Computed properties of Sn4S2SeTe (Pmm2)

This crystal was modelled from Pb4S2SeTe (Pmm2; itself made from PbS by substitution) by replacing Pb by Sn.

The geometry is from rev-vdW-DF2 (VASP, 500 eV cutoff) under symmetry constraints. Single-point runs followed with the hybrid HSE06@PBE (GPAW) and TASK (GPAW).

Computing times, on virtual CPUs of a shared server
Method | k-points | One run
rev-vdW-DF2 (VASP) | 9×9×3 | not given
TASK (GPAW) | 9×9×3 | 3 min on 6 CPUs
HSE06@PBE (GPAW) | 5×5×2 | 3.7 min on 4 CPUs
One run is the wall time to compute the 8-atom cell from scratch, at fixed geometry with those k-points, plus any analysis of its bands, orbitals and charges, which differs between methods.

A machine-learned potential finds that this structure, once disturbed, distorts and gains at least 17 meV per atom. The HSE06@PBE k-mesh misses a band edge, which was reached by a step of 0.32 eV along the rev-vdW-DF2 bands. Spin-orbit coupling is left out of the properties listed below, though the crystal holds Te. The formation energy's elemental references include the S8 molecule. A review of the runs doubts the band gap from HSE06@PBE (GPAW), as the step to a band edge, which was taken from another method's bands, may not hold here.

The crystal is orthorhombic (Pmm2). Its primitive cell in extended XYZ format, in Å:
8
Lattice="4.2711 0 0 0 4.2969 0 0 0 11.7338" pbc="T T T"
S 0 0 7.482
S 0 2.148 4.209
Se 2.136 0 1.716
Te 2.136 2.148 10.176
Sn 2.136 0 4.42
Sn 2.136 2.148 7.238
Sn 0 0 10.088
Sn 0 2.148 1.607

Property | Method and value
Band gap (eV) | rev-vdW-DF2 gives 0.27, HSE06@PBE gives 0.52, TASK gives 0.66
Formation energy (eV/atom) | rev-vdW-DF2 gives −0.432
Volume per atom (Å³) | rev-vdW-DF2 gives 26.92
Harmonic-mean electron mass (m_e) | TASK gives 0.225